Relaxed structures: RbAgO2

In RbAgO2, one O atom in 16 was replaced by N, P or Se. All runs used one cell of 32 atoms, in which the atoms and the lattice relaxed.

RbAgO2 (C2/c), relaxed in B3LYP:
{"group": "C2/c", "cell": {"a": 7.111, "b": 9.372, "c": 5.906, "beta": 109.31}, "sites": [["Ag", "4a", 0, 0, 0], ["O", "8f", 0.1959, 0.0389, 0.8281], ["Rb", "4e", 0, 0.3565, 0.75]]}

N substituting for O in RbAgO2 (C2/c), 1 in 16, spin-polarized, relaxed in HSE06:
32
Lattice="5.3935 -4.6857 -5.5178 -5.3213 -4.5911 5.5092 -8.7049 4.7007 -5.5064" pbc="T T T"
O -2.549 -0.431 -9.238
Ag -4.247 0.005 -8.283
O -5.922 0.484 -7.305
Rb -1.107 -1.386 -6.935
N -3.491 0.414 -6.49
Ag -1.616 -4.627 -5.514
Ag -5.179 0.038 -5.507
O 3.683 -5.074 -4.598
O -3.317 -4.994 -4.552
O -6.894 -0.359 -4.519
Rb -5.607 -3.254 -4.126
Rb 1.44 -3.317 -4.148
Rb -9.119 1.406 -4.148
O -0.85 -5.024 -3.72
O -4.401 -0.377 -3.716
Ag -2.541 -4.619 -2.761
Ag -6.093 0.031 -2.752
O -4.233 -4.218 -1.8
O -7.778 0.457 -1.784
Rb 0.504 -5.979 -1.365
Rb -3.052 -1.329 -1.379
Rb -10.083 -1.198 -1.384
O -1.769 -4.254 -0.968
O -5.312 0.43 -0.961
O -12.325 0.475 -0.962
Ag -3.47 -4.605 -0.004
Ag -0.001 -0.02 -0.004
O -5.173 -4.957 0.955
Rb -7.421 -3.21 1.469
O -2.707 -4.996 1.787
Ag -4.397 -4.592 2.752
O -6.084 -4.19 3.718

N substituting for O in RbAgO2 (C2/c), 1 in 16, spin-polarized, relaxed in PBEsol:
32
Lattice="5.3005 -4.609 -5.5116 -5.2525 -4.5428 5.5033 -8.5454 4.616 -5.4853" pbc="T T T"
O -2.462 -0.463 -9.214
Ag -4.167 -0.002 -8.256
O -5.856 0.495 -7.287
Rb -1.104 -1.372 -6.908
N -3.423 0.425 -6.479
Ag -1.594 -4.571 -5.5
Ag -5.087 0.024 -5.493
Ag -8.54 4.604 -5.487
O 3.599 -5.034 -4.585
O -3.293 -4.992 -4.537
O -6.795 -0.412 -4.504
Rb -5.515 -3.211 -4.113
Rb 1.403 -3.249 -4.14
Rb -8.97 1.378 -4.123
O -0.815 -5.005 -3.711
O -4.293 -0.42 -3.701
Ag -2.508 -4.564 -2.752
Ag -5.987 0.018 -2.738
O -4.202 -4.126 -1.79
O -7.676 0.474 -1.772
Rb 0.485 -5.912 -1.366
Rb -2.995 -1.331 -1.377
Rb -9.914 -1.236 -1.367
O -1.726 -4.143 -0.965
O -5.198 0.459 -0.954
O -12.094 0.495 -0.947
Ag -3.425 -4.553 0
O -5.125 -4.963 0.962
Rb -7.321 -3.18 1.454
O -2.647 -4.985 1.786
Ag -4.337 -4.542 2.751
O -6.024 -4.101 3.719

N substituting for O in RbAgO2 (C2/c), 1 in 16, spin-polarized, relaxed in r2SCAN:
32
Lattice="5.3108 -4.6172 -5.5161 -5.2662 -4.55 5.5036 -8.6298 4.6177 -5.5495" pbc="T T T"
O -2.528 -0.474 -9.28
Ag -4.234 -0.008 -8.318
O -5.922 0.494 -7.338
Rb -1.137 -1.383 -6.95
N -3.464 0.452 -6.535
Ag -1.632 -4.581 -5.538
Ag -5.144 0.02 -5.542
O 3.601 -5.056 -4.583
O -3.336 -4.999 -4.569
O -6.858 -0.428 -4.55
Rb 1.396 -3.256 -4.157
Rb -5.581 -3.222 -4.16
Rb -9.052 1.371 -4.189
O -4.341 -0.425 -3.751
O -0.841 -5.008 -3.744
Ag -2.541 -4.572 -2.78
Ag -6.042 0.01 -2.782
O -4.241 -4.139 -1.813
O -7.735 0.466 -1.81
Rb 0.485 -5.922 -1.373
Rb -3.025 -1.339 -1.395
Rb -9.993 -1.236 -1.421
O -1.749 -4.155 -0.988
O -12.192 0.49 -1.018
O -5.241 0.457 -0.994
Ag -3.454 -4.562 -0.019
Ag 0.001 -0.018 -0.002
O -5.161 -4.969 0.949
Rb -7.369 -3.179 1.448
O -2.666 -4.989 1.772
Ag -4.362 -4.55 2.743
O -6.055 -4.115 3.718

N substituting for O in RbAgO2 (C2/c), 1 in 16, spin-polarized, relaxed in B3LYP:
32
Lattice="5.5564 -4.7923 -5.6214 -5.3943 -4.6039 5.6204 -8.8528 4.849 -5.5325" pbc="T T T"
O -2.546 -0.395 -9.338
Ag -4.265 0.05 -8.371
O -5.958 0.538 -7.38
Rb -1.077 -1.375 -7.025
N -3.505 0.398 -6.542
Ag -1.565 -4.666 -5.574
Ag -5.228 0.093 -5.55
O 3.812 -5.119 -4.695
O -3.299 -4.978 -4.604
O -6.977 -0.245 -4.554
Rb 1.538 -3.386 -4.209
Rb -5.618 -3.255 -4.148
Rb -9.233 1.499 -4.15
O -0.81 -5.07 -3.75
O -4.462 -0.324 -3.726
Ag -2.52 -4.652 -2.779
Ag -6.174 0.093 -2.751
O -4.231 -4.238 -1.806
O -7.88 0.528 -1.771
Rb 0.556 -6.042 -1.378
Rb -3.1 -1.297 -1.376
Rb -10.24 -1.101 -1.341
O -1.745 -4.336 -0.951
O -5.391 0.446 -0.925
O -12.511 0.555 -0.886
Ag -3.48 -4.629 0.021
Ag -0.001 -0.018 -0.005
O -5.216 -4.924 0.988
Rb -7.493 -3.198 1.537
O -2.728 -5.026 1.843
Ag -4.437 -4.61 2.819
O -6.144 -4.196 3.797

P substituting for O in RbAgO2 (C2/c), 1 in 16, spin-polarized, relaxed in HSE06:
32
Lattice="5.4624 -4.9484 -5.5999 -5.1522 -4.4887 5.5162 -8.8319 4.9559 -5.5991" pbc="T T T"
O -2.6 -0.572 -9.517
Ag -4.255 -0.009 -8.549
O -5.809 0.612 -7.413
Rb -0.95 -1.622 -7.153
P -3.261 0.743 -6.659
Ag -1.546 -4.703 -5.618
Ag -5.186 0.171 -5.543
O 3.706 -5.43 -4.767
O -3.248 -4.954 -4.622
O -6.959 -0.283 -4.555
Rb 1.589 -3.509 -4.252
Rb -9.131 1.578 -4.279
Rb -5.544 -3.188 -4.244
O -0.762 -5.093 -3.819
O -4.439 -0.284 -3.747
Ag -2.43 -4.63 -2.838
Ag -6.133 0.126 -2.799
O -4.1 -4.174 -1.869
O -7.788 0.631 -1.81
Rb 0.663 -6.087 -1.371
Rb -3.118 -1.329 -1.429
Rb -10.153 -0.842 -1.446
O -12.327 0.807 -1.112
O -1.636 -4.368 -1.035
O -5.315 0.543 -1.017
Ag -3.36 -4.594 -0.066
Ag -0.038 -0.087 -0.071
O -5.081 -4.832 0.895
O -2.621 -5.016 1.73
Rb -7.282 -2.942 1.71
Ag -4.287 -4.519 2.695
O -5.955 -4.078 3.688

P substituting for O in RbAgO2 (C2/c), 1 in 16, spin-polarized, relaxed in PBEsol:
32
Lattice="5.3367 -4.8642 -5.5862 -5.0838 -4.4551 5.4918 -8.6385 4.84 -5.5685" pbc="T T T"
O -2.499 -0.626 -9.476
Ag -4.156 -0.037 -8.506
O -5.725 0.598 -7.39
Rb -0.955 -1.629 -7.125
P -3.147 0.764 -6.645
Ag -1.54 -4.682 -5.606
Ag -5.061 0.137 -5.533
O 3.598 -5.403 -4.73
O -3.239 -4.998 -4.605
O -6.827 -0.371 -4.558
Rb -8.96 1.514 -4.252
Rb 1.53 -3.429 -4.243
Rb -5.464 -3.161 -4.223
O -0.741 -5.076 -3.806
O -4.308 -0.352 -3.74
Ag -2.415 -4.588 -2.831
Ag -6.007 0.076 -2.796
O -4.092 -4.11 -1.867
O -7.67 0.591 -1.811
Rb 0.634 -6.022 -1.392
Rb -3.04 -1.355 -1.424
Rb -9.986 -0.902 -1.419
O -12.079 0.82 -1.102
O -1.615 -4.237 -1.037
O -5.184 0.533 -1.02
Ag -3.336 -4.554 -0.067
Ag -0.032 -0.074 -0.059
O -5.051 -4.877 0.9
O -2.58 -5.003 1.725
Rb -7.203 -2.93 1.691
Ag -4.246 -4.475 2.688
O -5.911 -4.003 3.69

P substituting for O in RbAgO2 (C2/c), 1 in 16, spin-polarized, relaxed in r2SCAN:
32
Lattice="5.346 -4.9045 -5.5823 -5.0663 -4.4491 5.4758 -8.7336 4.8736 -5.6353" pbc="T T T"
O -2.571 -0.637 -9.53
Ag -4.226 -0.033 -8.554
O -5.807 0.609 -7.449
Rb -0.984 -1.658 -7.187
Ag -5.11 0.151 -5.597
O 3.602 -5.45 -4.704
O -3.275 -5.017 -4.637
O -6.881 -0.365 -4.618
Rb 1.531 -3.444 -4.259
Rb -5.506 -3.158 -4.284
Rb -9.036 1.531 -4.32
O -0.757 -5.088 -3.842
O -4.348 -0.347 -3.803
Ag -2.435 -4.595 -2.864
Ag -6.053 0.078 -2.852
O -4.116 -4.111 -1.895
O -7.722 0.592 -1.861
Rb -10.069 -0.886 -1.477
Rb 0.646 -6.048 -1.413
Rb -3.067 -1.357 -1.44
P -8.236 -3.67 -1.228
O -12.161 0.864 -1.187
O -1.622 -4.244 -1.067
O -5.217 0.539 -1.072
Ag -3.35 -4.556 -0.092
Ag -0.038 -0.077 -0.05
Ag -6.916 0.195 -0.065
O -5.071 -4.874 0.881
O -2.581 -5.006 1.702
Rb -7.236 -2.911 1.681
Ag -4.249 -4.471 2.671
O -5.916 -3.997 3.684

P substituting for O in RbAgO2 (C2/c), 1 in 16, spin-polarized, relaxed in B3LYP:
32
Lattice="5.702 -5.1261 -5.7164 -5.1894 -4.4564 5.6441 -9.0505 5.2215 -5.6284" pbc="T T T"
O -2.616 -0.509 -9.622
Ag -4.289 0.092 -8.653
O -5.854 0.736 -7.497
Rb -0.903 -1.589 -7.248
P -3.29 0.769 -6.712
Ag -1.439 -4.711 -5.684
Ag -5.261 0.295 -5.587
O 3.897 -5.49 -4.894
O -3.175 -4.845 -4.682
O -7.077 -0.06 -4.586
Rb 1.762 -3.619 -4.325
Rb -5.495 -3.15 -4.291
Rb -9.265 1.77 -4.275
O -0.675 -5.141 -3.856
O -4.53 -0.173 -3.758
Ag -2.352 -4.643 -2.856
Ag -6.238 0.273 -2.797
O -4.028 -4.139 -1.869
O -7.903 0.818 -1.792
Rb 0.758 -6.159 -1.367
Rb -3.202 -1.239 -1.424
Rb -10.305 -0.666 -1.408
O -1.558 -4.515 -1.013
O -5.414 0.621 -0.975
O -12.522 0.945 -1.015
Ag -0.034 -0.098 -0.073
Ag -3.313 -4.594 -0.034
O -5.069 -4.684 0.933
O -2.602 -5.061 1.789
Rb -7.281 -2.86 1.795
Ag -4.269 -4.512 2.776
O -5.945 -4.02 3.781

Se substituting for O in RbAgO2 (C2/c), 1 in 16, relaxed in HSE06:
32
Lattice="5.4364 -4.9582 -5.5765 -5.1476 -4.5172 5.485 -8.8591 4.9489 -5.6279" pbc="T T T"
O -2.684 -0.556 -9.526
Ag -4.327 -0.01 -8.555
O -5.93 0.489 -7.45
Rb -0.941 -1.652 -7.115
Se -3.12 0.75 -6.652
Ag -1.595 -4.735 -5.636
Ag -5.217 0.158 -5.598
O 3.66 -5.442 -4.705
O -3.288 -4.96 -4.624
O -6.959 -0.27 -4.633
Rb -5.594 -3.227 -4.259
Rb -9.17 1.573 -4.297
Rb 1.53 -3.514 -4.214
O -0.797 -5.12 -3.844
O -4.475 -0.263 -3.802
Ag -2.45 -4.634 -2.85
Ag -6.163 0.125 -2.845
O -4.11 -4.173 -1.87
O -7.815 0.613 -1.852
Rb -10.154 -0.917 -1.483
Rb 0.631 -6.128 -1.39
Rb -3.142 -1.339 -1.44
O -12.372 0.76 -1.154
O -1.639 -4.361 -1.053
O -5.339 0.506 -1.067
Ag -3.355 -4.617 -0.078
Ag -0.064 -0.086 -0.072
O -5.068 -4.897 0.881
O -2.613 -5.052 1.716
Rb -7.307 -2.958 1.701
Ag -4.286 -4.57 2.675
O -5.97 -4.136 3.65

Se substituting for O in RbAgO2 (C2/c), 1 in 16, relaxed in PBEsol:
32
Lattice="5.3168 -4.8883 -5.5622 -5.0681 -4.4728 5.4554 -8.6676 4.8481 -5.5902" pbc="T T T"
O -2.578 -0.62 -9.468
Ag -4.225 -0.033 -8.504
O -5.831 0.512 -7.419
Rb -0.932 -1.67 -7.115
Ag -5.088 0.131 -5.584
O 3.556 -5.429 -4.67
O -3.271 -5.007 -4.606
O -6.828 -0.355 -4.628
Rb -8.992 1.522 -4.27
Rb 1.48 -3.439 -4.211
Rb -5.497 -3.189 -4.245
O -0.767 -5.109 -3.826
O -4.338 -0.346 -3.795
Ag -2.428 -4.591 -2.842
Ag -6.03 0.073 -2.84
O -4.095 -4.101 -1.871
O -7.688 0.585 -1.85
Rb -9.984 -0.956 -1.464
Rb 0.606 -6.067 -1.41
Rb -3.056 -1.362 -1.43
Se -8.065 -3.692 -1.178
O -1.612 -4.23 -1.055
O -5.199 0.498 -1.064
O -12.11 0.797 -1.139
Ag -3.327 -4.569 -0.081
Ag -0.057 -0.073 -0.053
Ag -6.894 0.168 -0.058
O -5.034 -4.919 0.886
O -2.565 -5.031 1.707
Rb -7.226 -2.93 1.696
Ag -4.235 -4.511 2.668
O -5.913 -4.04 3.654

Se substituting for O in RbAgO2 (C2/c), 1 in 16, relaxed in r2SCAN:
32
Lattice="5.3317 -4.9272 -5.564 -5.0525 -4.4648 5.4473 -8.7637 4.8846 -5.6589" pbc="T T T"
O -2.643 -0.632 -9.54
Ag -4.286 -0.028 -8.564
O -5.895 0.531 -7.477
Rb -0.966 -1.687 -7.181
Ag -5.139 0.145 -5.64
O 3.568 -5.471 -4.655
O -6.886 -0.341 -4.684
O -3.303 -5.018 -4.637
Rb -5.54 -3.18 -4.297
Rb -9.068 1.542 -4.336
Rb 1.487 -3.453 -4.235
O -0.78 -5.12 -3.863
O -4.384 -0.339 -3.847
Ag -2.444 -4.598 -2.874
Ag -6.08 0.081 -2.888
O -4.113 -4.102 -1.897
O -7.742 0.598 -1.894
Rb -10.068 -0.931 -1.514
Rb 0.619 -6.092 -1.431
Rb -3.083 -1.361 -1.45
Se -8.085 -3.665 -1.251
O -12.192 0.846 -1.223
O -1.614 -4.241 -1.083
O -5.236 0.509 -1.111
Ag -3.337 -4.571 -0.104
Ag -0.059 -0.076 -0.052
Ag -6.936 0.188 -0.097
O -5.051 -4.914 0.869
O -2.565 -5.036 1.687
Rb -7.255 -2.917 1.676
Ag -4.237 -4.505 2.653
O -5.916 -4.028 3.651

Se substituting for O in RbAgO2 (C2/c), 1 in 16, relaxed in B3LYP:
32
Lattice="5.5955 -5.0546 -5.6878 -5.2375 -4.5483 5.6032 -9.0004 5.0803 -5.6563" pbc="T T T"
O -2.686 -0.528 -9.633
Ag -4.355 0.018 -8.657
O -5.982 0.509 -7.532
Rb -0.902 -1.641 -7.196
Se -3.15 0.748 -6.706
Ag -1.554 -4.763 -5.701
Ag -5.283 0.2 -5.641
O 3.78 -5.493 -4.824
O -3.276 -4.934 -4.682
O -7.058 -0.182 -4.659
Rb 1.622 -3.598 -4.279
Rb -5.618 -3.254 -4.297
Rb -9.291 1.645 -4.3
O -0.766 -5.166 -3.881
O -4.545 -0.203 -3.811
Ag -2.437 -4.675 -2.87
Ag -6.254 0.185 -2.843
O -4.113 -4.203 -1.874
O -7.926 0.682 -1.836
Rb 0.671 -6.196 -1.392
Rb -3.205 -1.306 -1.446
Rb -10.29 -0.858 -1.446
O -12.559 0.779 -1.07
O -1.624 -4.478 -1.038
O -5.43 0.538 -1.031
Ag -3.37 -4.656 -0.051
Ag -0.062 -0.097 -0.076
O -5.115 -4.859 0.915
O -2.64 -5.103 1.772
Rb -7.373 -2.958 1.777
Ag -4.332 -4.611 2.748
O -6.037 -4.171 3.731
